Relaxed structures: Pb5Sn3Te8

One point defect at a time was put into Pb5Sn3Te8: Sn vacancy (site 2 of 2); Te vacancy (site 1 of 5); Pb vacancy (site 1 of 3). The perfect cell has 32 atoms. Its lattice was held, and the atoms relaxed.

A neutral Sn vacancy (site 2 of 2) in Pb5Sn3Te8 (Cmmm), 32-atom cell, relaxed in r2SCAN:
{"group": "Immm", "cell": {"a": 12.942, "b": 12.951, "c": 12.98}, "sites": [["Pb", "2a", 0, 0, 0], ["Pb", "2c", 0, 0, 0.5], ["Pb", "8m", 0.2489, 0.5, 0.2462], ["Pb", "8n", 0.2472, 0.2535, 0], ["Sn", "2b", 0, 0.5, 0.5], ["Sn", "8l", 0, 0.2513, 0.2456], ["Te", "4e", 0.2417, 0.5, 0.5], ["Te", "4f", 0.2487, 0.5, 0], ["Te", "4g", 0, 0.2523, 0], ["Te", "4h", 0, 0.2576, 0.5], ["Te", "4i", 0, 0, 0.2499], ["Te", "4j", 0, 0.5, 0.2658], ["Te", "8k", 0.25, 0.25, 0.25]]}

A neutral Sn vacancy (site 2 of 2) in Pb5Sn3Te8 (Cmmm), 32-atom cell, relaxed in PBEsol:
{"group": "Immm", "cell": {"a": 12.757, "b": 12.758, "c": 12.789}, "sites": [["Pb", "2a", 0, 0, 0], ["Pb", "2c", 0, 0, 0.5], ["Pb", "8m", 0.2488, 0.5, 0.2469], ["Pb", "8n", 0.2476, 0.2528, 0], ["Sn", "2b", 0, 0.5, 0.5], ["Sn", "8l", 0, 0.2516, 0.2464], ["Te", "4e", 0.2433, 0.5, 0.5], ["Te", "4f", 0.2474, 0.5, 0], ["Te", "4g", 0, 0.2536, 0], ["Te", "4h", 0, 0.2561, 0.5], ["Te", "4i", 0, 0, 0.2499], ["Te", "4j", 0, 0.5, 0.2616], ["Te", "8k", 0.25, 0.25, 0.25]]}

A neutral Te vacancy (site 1 of 5) in Pb5Sn3Te8 (Cmmm), 32-atom cell, relaxed in r2SCAN:
31
Lattice="6.4755 6.471 6.4902 -6.4755 -6.471 6.4902 6.4755 -6.471 6.4902" pbc="T T T"
Te 3.267 0.009 3.321
Sn 3.831 -6.218 6.252
Sn -3.092 -6.383 6.42
Te -0.033 -0.04 6.445
Sn 3.332 0.156 6.412
Te -3.276 -3.316 6.495
Pb -0.096 -3.266 6.503
Te 3.221 -3.316 6.477
Te 6.44 0.036 6.51
Pb 6.464 3.083 6.506
Te 3.22 3.16 6.494
Te -0.038 -9.684 9.733
Pb -3.298 -9.634 9.667
Pb 3.188 -9.649 9.7
Pb 3.205 -3.187 9.697
Te 6.454 -3.24 9.712
Pb 9.661 -3.181 9.693
Te 3.179 -6.473 9.828
Te -0.02 -3.274 9.76
Te 3.266 -0.004 9.793
Te 9.694 0.02 9.846
Te 6.444 3.149 9.765
Pb 6.444 -6.434 9.9
Sn -0.044 -6.326 9.87
Sn 6.318 0.043 9.861
Pb -0.158 -10.109 12.813
Sn 3.327 -6.395 12.833
Pb 6.462 -3.266 12.891
Te 3.231 -3.335 12.976
Te 6.325 -0.036 13
Pb 6.284 -6.259 16.749

A neutral Te vacancy (site 1 of 5) in Pb5Sn3Te8 (Cmmm), 32-atom cell, relaxed in PBEsol:
31
Lattice="6.3791 6.3783 6.3946 -6.3791 -6.3783 6.3946 6.3791 -6.3783 6.3946" pbc="T T T"
Pb 3.15 -3.136 3.161
Te 3.22 0.028 3.23
Pb 6.251 -3.667 6.299
Te -0.034 -6.394 6.421
Sn -3.019 -6.333 6.367
Pb -0.08 -3.216 6.407
Te 3.169 -3.178 6.382
Te -0.005 -0.018 6.441
Te 6.373 -0.049 6.423
Sn 3.245 0.114 6.369
Pb 6.362 3.03 6.398
Te 6.352 -3.149 9.549
Te -0.028 -9.515 9.604
Pb 3.158 -9.531 9.574
Te 3.141 -6.357 9.59
Te -0.026 -3.177 9.611
Pb 3.156 -3.154 9.573
Pb 9.53 -3.151 9.569
Te 3.171 0.02 9.613
Sn 6.274 0.013 9.648
Te 9.506 0.032 9.606
Te 6.354 3.151 9.609
Sn -0.024 -6.304 9.672
Pb 6.356 -6.356 9.76
Sn 9.942 0.171 12.612
Sn 3.23 -6.342 12.679
Pb 6.367 -3.223 12.741
Te 3.123 -9.568 12.786
Te 3.181 -3.202 12.782
Te 9.56 -3.163 12.786
Pb 6.224 -6.261 16.449

A neutral Pb vacancy (site 1 of 3) in Pb5Sn3Te8 (Cmmm), 32-atom cell, relaxed in r2SCAN:
{"group": "C2/m", "cell": {"a": 18.309, "b": 12.98, "c": 12.942, "beta": 134.98}, "sites": [["Pb", "2b", 0, 0.5, 0], ["Pb", "2c", 0, 0, 0.5], ["Pb", "2d", 0, 0.5, 0.5], ["Pb", "4i", 0.2477, 0, 0.9949], ["Pb", "8j", 0.2476, 0.2477, 0.2476], ["Sn", "4i", 0.2465, 0, 0.4872], ["Sn", "8j", 0.0003, 0.2464, 0.2463], ["Te", "4e", 0.25, 0.25, 0], ["Te", "4f", 0.25, 0.25, 0.5], ["Te", "4g", 0, 0.2496, 0], ["Te", "4h", 0, 0.2499, 0.5], ["Te", "4i", 0.0043, 0.5, 0.2543], ["Te", "4i", 0.0049, 0, 0.253], ["Te", "4i", 0.2489, 0, 0.2566], ["Te", "4i", 0.25, 0, 0.7491]]}

A neutral Pb vacancy (site 1 of 3) in Pb5Sn3Te8 (Cmmm), 32-atom cell, relaxed in PBEsol:
{"group": "C2/m", "cell": {"a": 18.042, "b": 12.789, "c": 12.757, "beta": 135.0}, "sites": [["Pb", "2b", 0, 0.5, 0], ["Pb", "2c", 0, 0, 0.5], ["Pb", "2d", 0, 0.5, 0.5], ["Pb", "4i", 0.2477, 0, 0.9997], ["Pb", "8j", 0.2478, 0.2477, 0.2478], ["Sn", "4i", 0.2471, 0, 0.4936], ["Sn", "8j", 0.0001, 0.2469, 0.2469], ["Te", "4e", 0.25, 0.25, 0], ["Te", "4f", 0.25, 0.25, 0.5], ["Te", "4g", 0, 0.2487, 0], ["Te", "4h", 0, 0.25, 0.5], ["Te", "4i", 0.0042, 0, 0.2515], ["Te", "4i", 0.0043, 0.5, 0.2543], ["Te", "4i", 0.2481, 0, 0.253], ["Te", "4i", 0.25, 0.5, 0.2544]]}
